Relaxed structures: InCrFBr2

Superlattices of InCrFBr2 and InCrFCl2 were built with (100) interfaces. Each has n planes of Br and then n of Cl, and n was varied. Indices refer to the conventional cell of the ordered crystal (P4/mmm). Each stands free: its atoms and lattice relaxed, so the two kinds of layer share one in-plane lattice. The two pure crystals are given unstrained, in the same structure.

InCrFBr2 (P4/mmm), spin-polarized, relaxed in PBEsol (GPAW):
{"group": "P4/mmm", "cell": {"a": 5.329, "c": 3.937}, "sites": [["Br", "2e", 0, 0.5, 0.5], ["Cr", "1d", 0.5, 0.5, 0.5], ["F", "1c", 0.5, 0.5, 0], ["In", "1a", 0, 0, 0]]}

InCrFBrCl (Pmmm), 1 + 1 superlattice, spin-polarized, unstable to distortion according to a learned potential, relaxed in PBEsol (GPAW):
{"group": "Pmmm", "cell": {"a": 3.956, "b": 5.052, "c": 5.306}, "sites": [["Br", "1f", 0.5, 0.5, 0], ["Cl", "1d", 0.5, 0, 0.5], ["Cr", "1h", 0.5, 0.5, 0.5], ["F", "1g", 0, 0.5, 0.5], ["In", "1a", 0, 0, 0]]}

InCrFBrCl (Pmm2), 2 + 2 superlattice, spin-polarized, unstable to distortion according to a learned potential, relaxed in r2SCAN (VASP):
{"group": "Pmm2", "cell": {"a": 3.959, "b": 5.33, "c": 10.566}, "sites": [["Br", "1c", 0.5, 0, 0.2475], ["Br", "1d", 0.5, 0.5, 0.5046], ["Cl", "1c", 0.5, 0, 0.7545], ["Cl", "1d", 0.5, 0.5, 0.9952], ["Cr", "1d", 0.5, 0.5, 0.2407], ["Cr", "1d", 0.5, 0.5, 0.758], ["F", "1b", 0, 0.5, 0.241], ["F", "1b", 0, 0.5, 0.7578], ["In", "1a", 0, 0, 0.5102], ["In", "1a", 0, 0, 0.9904]]}

InCrFBrCl (Pmm2), 2 + 2 superlattice, spin-polarized, unstable to distortion according to a learned potential, relaxed in PBEsol (GPAW):
{"group": "Pmm2", "cell": {"a": 3.951, "b": 5.195, "c": 10.322}, "sites": [["Br", "1c", 0.5, 0, 0.2476], ["Br", "1d", 0.5, 0.5, 0.5017], ["Cl", "1c", 0.5, 0, 0.7541], ["Cl", "1d", 0.5, 0.5, 0.9979], ["Cr", "1d", 0.5, 0.5, 0.2409], ["Cr", "1d", 0.5, 0.5, 0.758], ["F", "1b", 0, 0.5, 0.2411], ["F", "1b", 0, 0.5, 0.7577], ["In", "1a", 0, 0, 0.5084], ["In", "1a", 0, 0, 0.9925]]}

InCrFBrCl (Pmmm), 3 + 3 superlattice, spin-polarized, relaxed in r2SCAN (VASP):
{"group": "Pmmm", "cell": {"a": 3.96, "b": 5.363, "c": 15.747}, "sites": [["Br", "1f", 0.5, 0.5, 0], ["Br", "2s", 0.5, 0, 0.1728], ["Cl", "1d", 0.5, 0, 0.5], ["Cl", "2t", 0.5, 0.5, 0.3409], ["Cr", "1h", 0.5, 0.5, 0.5], ["Cr", "2t", 0.5, 0.5, 0.1756], ["F", "1g", 0, 0.5, 0.5], ["F", "2r", 0, 0.5, 0.1761], ["In", "1a", 0, 0, 0], ["In", "2q", 0, 0, 0.3426]]}

InCrFBrCl (Pmmm), 3 + 3 superlattice, spin-polarized, relaxed in PBEsol (GPAW):
{"group": "Pmmm", "cell": {"a": 3.951, "b": 5.233, "c": 15.37}, "sites": [["Br", "1f", 0.5, 0.5, 0], ["Br", "2s", 0.5, 0, 0.172], ["Cl", "1d", 0.5, 0, 0.5], ["Cl", "2t", 0.5, 0.5, 0.3392], ["Cr", "1h", 0.5, 0.5, 0.5], ["Cr", "2t", 0.5, 0.5, 0.1752], ["F", "1g", 0, 0.5, 0.5], ["F", "2r", 0, 0.5, 0.1752], ["In", "1a", 0, 0, 0], ["In", "2q", 0, 0, 0.3412]]}

InCrFCl2 (P4/mmm), spin-polarized, unstable to distortion according to a learned potential, relaxed in PBEsol (GPAW):
{"group": "P4/mmm", "cell": {"a": 5.014, "c": 3.965}, "sites": [["Cl", "2e", 0, 0.5, 0.5], ["Cr", "1d", 0.5, 0.5, 0.5], ["F", "1c", 0.5, 0.5, 0], ["In", "1a", 0, 0, 0]]}
